Relaxed structures: Ga3AlSeTe5

In Ga3AlSeTe5, one Se atom in 5 was replaced by N, S or Sb. All runs used one cell of 50 atoms, in which the atoms and the lattice relaxed.

Ga3AlSeTe5 (Cm), relaxed in r2SCAN:
{"group": "Cm", "cell": {"a": 13.818, "b": 4.168, "c": 12.138, "beta": 115.96}, "sites": [["Al", "2a", 0.3376, 0, 0.1715], ["Ga", "2a", 0.1534, 0.5, 0.8318], ["Ga", "2a", 0.1631, 0.5, 0.3386], ["Ga", "2a", 0.346, 0, 0.6822], ["Se", "2a", 0.0011, 0.5, 0.8721], ["Te", "2a", 0.1571, 0, 0.1972], ["Te", "2a", 0.1591, 0, 0.6966], ["Te", "2a", 0.3376, 0.5, 0.0341], ["Te", "2a", 0.3466, 0.5, 0.5438], ["Te", "2a", 0.4984, 0, 0.3822]]}

Ga3AlSeTe5 (Cm), relaxed in PBEsol:
{"group": "Cm", "cell": {"a": 13.598, "b": 4.127, "c": 11.84, "beta": 115.67}, "sites": [["Al", "2a", 0.3385, 0, 0.1716], ["Ga", "2a", 0.1525, 0.5, 0.8322], ["Ga", "2a", 0.1633, 0.5, 0.3388], ["Ga", "2a", 0.3459, 0, 0.6834], ["Se", "2a", 0.0008, 0.5, 0.88], ["Te", "2a", 0.1521, 0, 0.1905], ["Te", "2a", 0.1533, 0, 0.6898], ["Te", "2a", 0.3431, 0.5, 0.0315], ["Te", "2a", 0.3519, 0.5, 0.5429], ["Te", "2a", 0.4986, 0, 0.3894]]}

N substituting for Se in Ga3AlSeTe5 (Cm), 1 in 5, relaxed in r2SCAN:
50
Lattice="5.3281 0 -10.9453 -6.8896 -10.3236 0.0208 -6.8896 10.3236 0.0208" pbc="T T T"
Se -2.28 -8.268 -9.535
Se -2.259 -4.114 -9.524
Se -2.259 4.114 -9.524
Se -2.28 8.268 -9.535
N -2.405 0 -9.22
Ga 2.298 -2.043 -9.085
Ga -4.194 0 -9.071
Ga 2.298 2.043 -9.085
Ga -4.571 -4.113 -9.047
Ga -4.571 4.113 -9.047
Ga -1.357 0 -7.764
Te 1.347 0 -7.674
Te -5.374 -6.201 -7.595
Te -5.351 -2.043 -7.61
Te -5.351 2.043 -7.61
Te -5.374 6.201 -7.595
Ga -7.989 -2.062 -7.465
Ga -7.989 2.062 -7.465
Ga -1.14 -4.11 -7.444
Ga -1.14 4.11 -7.444
Te -1.886 -6.204 -5.956
Te -1.886 -2.047 -5.966
Te -1.886 2.047 -5.966
Te -1.886 6.204 -5.956
Te -8.787 0 -5.95
Te -4.828 -4.149 -4.166
Te -4.832 0 -4.165
Te -4.828 4.149 -4.166
Te -4.825 -8.282 -4.136
Te -4.825 8.282 -4.136
Ga -7.357 -4.128 -3.696
Ga -0.479 -2.063 -3.738
Ga -7.365 0 -3.705
Ga -0.479 2.063 -3.738
Ga -7.357 4.128 -3.696
Te -7.983 -6.195 -2.128
Te -7.974 -2.063 -2.126
Te -1.085 0 -2.146
Te -7.974 2.063 -2.126
Te -7.983 6.195 -2.128
Al -3.721 -4.131 -1.843
Al -10.599 -2.047 -1.796
Al -3.718 0 -1.845
Al -10.599 2.047 -1.796
Al -3.721 4.131 -1.843
Te -4.469 -6.195 -0.35
Te -4.491 -2.065 -0.364
Te -4.491 2.065 -0.364
Te -4.469 6.195 -0.35
Te -11.212 0 -0.235

N substituting for Se in Ga3AlSeTe5 (Cm), 1 in 5, relaxed in PBEsol:
50
Lattice="5.1909 0 -10.6789 -6.7839 -10.2132 -0.0147 -6.7839 10.2132 -0.0147" pbc="T T T"
Se -2.248 -8.184 -9.423
Se -2.226 -4.076 -9.413
Se -2.226 4.076 -9.413
Se -2.248 8.184 -9.423
N -2.363 0 -9.117
Ga -4.529 -4.069 -8.884
Ga 2.234 -2.023 -8.881
Ga -4.155 0 -8.921
Ga 2.234 2.023 -8.881
Ga -4.529 4.069 -8.884
Ga -1.353 0 -7.625
Te -5.286 -6.133 -7.384
Ga -7.899 -2.038 -7.355
Te -5.264 -2.014 -7.406
Te 1.326 0 -7.422
Ga -7.899 2.038 -7.355
Te -5.264 2.014 -7.406
Te -5.286 6.133 -7.384
Ga -1.151 -4.067 -7.303
Ga -1.151 4.067 -7.303
Te -8.761 0 -5.855
Te -1.959 -6.138 -5.825
Te -1.956 -2.019 -5.837
Te -1.956 2.019 -5.837
Te -1.959 6.138 -5.825
Te -4.74 -4.086 -4.174
Te -4.748 0 -4.167
Te -4.74 4.086 -4.174
Te -4.739 -8.188 -4.147
Te -4.739 8.188 -4.147
Ga -0.489 -2.04 -3.653
Ga -7.274 0 -3.658
Ga -0.489 2.04 -3.653
Ga -7.26 -4.083 -3.649
Ga -7.26 4.083 -3.649
Te -7.845 -6.13 -2.05
Te -7.837 -2.041 -2.048
Te -1.047 0 -2.028
Te -7.837 2.041 -2.048
Te -7.845 6.13 -2.05
Al -3.693 -4.083 -1.823
Al -10.466 -2.027 -1.816
Al -3.685 0 -1.82
Al -10.466 2.027 -1.816
Al -3.693 4.083 -1.823
Te -4.493 -6.128 -0.334
Te -4.515 -2.041 -0.343
Te -11.128 0 -0.251
Te -4.515 2.041 -0.343
Te -4.493 6.128 -0.334

S substituting for Se in Ga3AlSeTe5 (Cm), 1 in 5, relaxed in r2SCAN:
50
Lattice="5.3085 0 -10.9094 -6.8965 -10.4187 0.0049 -6.8965 10.4187 0.0049" pbc="T T T"
Se -2.286 -8.339 -9.516
Se -2.277 -4.149 -9.516
Se -2.277 4.149 -9.516
Se -2.286 8.339 -9.516
S -2.333 0 -9.395
Ga -4.594 -4.168 -9.07
Ga 2.292 -2.081 -9.076
Ga 2.292 2.081 -9.076
Ga -4.594 4.168 -9.07
Ga -4.542 0 -9.042
Te -5.387 -6.253 -7.592
Te -5.383 -2.086 -7.589
Te 1.459 0 -7.616
Te -5.383 2.086 -7.589
Te -5.387 6.253 -7.592
Ga -1.205 0 -7.462
Ga -1.147 -4.169 -7.442
Ga -8.043 -2.078 -7.441
Ga -8.043 2.078 -7.441
Ga -1.147 4.169 -7.442
Te -1.892 -6.255 -5.938
Te -1.901 -2.089 -5.933
Te -8.798 0 -5.931
Te -1.901 2.089 -5.933
Te -1.892 6.255 -5.938
Te -4.84 -8.341 -4.162
Te -4.843 -4.173 -4.17
Te -4.844 0 -4.171
Te -4.843 4.173 -4.17
Te -4.84 8.341 -4.162
Ga -7.348 -4.168 -3.691
Ga -0.451 -2.079 -3.696
Ga -7.351 0 -3.693
Ga -0.451 2.079 -3.696
Ga -7.348 4.168 -3.691
Te -8.015 -6.253 -2.149
Te -8.009 -2.084 -2.146
Te -1.114 0 -2.145
Te -8.009 2.084 -2.146
Te -8.015 6.253 -2.149
Al -3.748 -4.166 -1.869
Al -10.636 -2.084 -1.857
Al -3.746 0 -1.869
Al -10.636 2.084 -1.857
Al -3.748 4.166 -1.869
Te -4.479 -6.251 -0.369
Te -4.486 -2.083 -0.372
Te -4.486 2.083 -0.372
Te -4.479 6.251 -0.369
Te -11.329 0 -0.339

S substituting for Se in Ga3AlSeTe5 (Cm), 1 in 5, relaxed in PBEsol:
50
Lattice="5.1732 0 -10.6452 -6.7876 -10.3167 -0.0277 -6.7876 10.3167 -0.0277" pbc="T T T"
Se -2.25 -8.258 -9.403
Se -2.241 -4.109 -9.401
Se -2.241 4.109 -9.401
Se -2.25 8.258 -9.403
S -2.295 0 -9.279
Ga -4.55 -4.128 -8.897
Ga 2.228 -2.061 -8.871
Ga -4.495 0 -8.87
Ga 2.228 2.061 -8.871
Ga -4.55 4.128 -8.897
Te -5.294 -6.192 -7.379
Te -5.291 -2.066 -7.377
Te 1.444 0 -7.369
Te -5.291 2.066 -7.377
Te -5.294 6.192 -7.379
Ga -1.157 -4.128 -7.297
Ga -7.944 -2.057 -7.331
Ga -1.212 0 -7.316
Ga -7.944 2.057 -7.331
Ga -1.157 4.128 -7.297
Te -1.966 -6.195 -5.807
Te -1.976 -2.069 -5.801
Te -8.765 0 -5.836
Te -1.976 2.069 -5.801
Te -1.966 6.195 -5.807
Te -4.749 -8.259 -4.17
Te -4.751 -4.133 -4.176
Te -4.752 0 -4.177
Te -4.751 4.133 -4.176
Te -4.749 8.259 -4.17
Ga -7.255 0 -3.65
Ga -7.251 -4.128 -3.647
Ga -0.463 -2.059 -3.618
Ga -0.463 2.059 -3.618
Ga -7.251 4.128 -3.647
Te -7.867 -6.192 -2.069
Te -7.861 -2.064 -2.069
Te -7.861 2.064 -2.069
Te -7.867 6.192 -2.069
Te -1.073 0 -2.032
Al -10.491 -2.064 -1.869
Al -10.491 2.064 -1.869
Al -3.712 -4.125 -1.845
Al -3.708 0 -1.845
Al -3.712 4.125 -1.845
Te -4.498 -6.189 -0.353
Te -4.505 -2.062 -0.357
Te -11.236 0 -0.357
Te -4.505 2.062 -0.357
Te -4.498 6.189 -0.353

Sb substituting for Se in Ga3AlSeTe5 (Cm), 1 in 5, spin-polarized, relaxed in r2SCAN:
50
Lattice="5.3222 0 -10.9278 -6.9496 -10.3969 -0.0122 -6.9496 10.3969 -0.0122" pbc="T T T"
Sb -2.192 0 -9.821
Se -2.313 -8.255 -9.531
Se -2.343 -3.985 -9.508
Se -2.343 3.985 -9.508
Se -2.313 8.255 -9.531
Ga -4.713 0 -9.164
Ga -4.678 -4.132 -9.092
Ga 2.318 -2.071 -9.08
Ga 2.318 2.071 -9.08
Ga -4.678 4.132 -9.092
Te -5.459 -6.233 -7.637
Te -5.496 -2.06 -7.63
Te 1.603 0 -7.561
Te -5.496 2.06 -7.63
Te -5.459 6.233 -7.637
Ga -8.14 -2.089 -7.463
Ga -1.076 0 -7.465
Ga -8.14 2.089 -7.463
Ga -1.177 -4.135 -7.44
Ga -1.177 4.135 -7.44
Te -1.932 -6.218 -5.944
Te -1.885 -2.054 -5.927
Te -8.868 0 -5.945
Te -1.885 2.054 -5.927
Te -1.932 6.218 -5.944
Te -4.91 -8.3 -4.188
Te -4.902 -4.14 -4.178
Te -4.894 0 -4.181
Te -4.902 4.14 -4.178
Te -4.91 8.3 -4.188
Ga -7.418 -4.173 -3.722
Ga -0.465 -2.081 -3.684
Ga -7.404 0 -3.721
Ga -0.465 2.081 -3.684
Ga -7.418 4.173 -3.722
Te -8.092 -6.231 -2.156
Te -8.114 -2.083 -2.194
Te -8.114 2.083 -2.194
Te -8.092 6.231 -2.156
Te -1.152 0 -2.147
Al -3.777 -4.172 -1.885
Al -10.755 -2.06 -1.903
Al -3.781 0 -1.889
Al -10.755 2.06 -1.903
Al -3.777 4.172 -1.885
Te -4.505 -6.247 -0.377
Te -4.476 -2.084 -0.371
Te -11.567 0 -0.426
Te -4.476 2.084 -0.371
Te -4.505 6.247 -0.377

Sb substituting for Se in Ga3AlSeTe5 (Cm), 1 in 5, spin-polarized, relaxed in PBEsol:
50
Lattice="5.1885 0 -10.6567 -6.8376 -10.2836 -0.0423 -6.8376 10.2836 -0.0423" pbc="T T T"
Sb -2.154 0 -9.719
Se -2.273 -8.154 -9.405
Se -2.306 -3.878 -9.383
Se -2.306 3.878 -9.383
Se -2.273 8.154 -9.405
Ga -4.647 0 -8.989
Ga -4.631 -4.08 -8.91
Ga 2.253 -2.045 -8.866
Ga 2.253 2.045 -8.866
Ga -4.631 4.08 -8.91
Te -5.358 -6.162 -7.416
Te -5.399 -2.03 -7.406
Te -5.399 2.03 -7.406
Te -5.358 6.162 -7.416
Ga -1.183 -4.085 -7.29
Ga -8.037 -2.063 -7.335
Ga -1.091 0 -7.34
Te 1.58 0 -7.309
Ga -8.037 2.063 -7.335
Ga -1.183 4.085 -7.29
Te -2.01 -6.146 -5.813
Te -1.955 -2.024 -5.792
Te -8.835 0 -5.827
Te -1.955 2.024 -5.792
Te -2.01 6.146 -5.813
Te -4.815 -8.206 -4.189
Te -4.805 -4.083 -4.187
Te -4.796 0 -4.19
Te -4.805 4.083 -4.187
Te -4.815 8.206 -4.189
Ga -7.317 -4.127 -3.678
Ga -7.297 0 -3.667
Ga -7.317 4.127 -3.678
Ga -0.477 -2.055 -3.6
Ga -0.477 2.055 -3.6
Te -7.932 -6.16 -2.069
Te -7.955 -2.061 -2.1
Te -7.955 2.061 -2.1
Te -7.932 6.16 -2.069
Te -1.111 0 -2.021
Al -3.73 -4.131 -1.864
Al -10.6 -2.032 -1.903
Al -3.74 0 -1.868
Al -10.6 2.032 -1.903
Al -3.73 4.131 -1.864
Te -4.523 -6.179 -0.363
Te -4.492 -2.064 -0.358
Te -11.472 0 -0.433
Te -4.492 2.064 -0.358
Te -4.523 6.179 -0.363
